Relaxed structures: WO3

One point defect at a time was put into WO3: O vacancy; W vacancy; Cu interstitial. The perfect cell has 32 atoms. Its lattice was held, and the atoms relaxed.

A neutral Cu interstitial in WO3 (Pm-3m), 32-atom cell, spin-polarized, relaxed in PBEsol (VASP):
{"group": "Pm-3m", "cell": {"a": 7.616}, "sites": [["Cu", "1a", 0, 0, 0], ["O", "12i", 0, 0.2469, 0.2469], ["O", "12j", 0.2497, 0.2497, 0.5], ["W", "8g", 0.251, 0.251, 0.251]]}
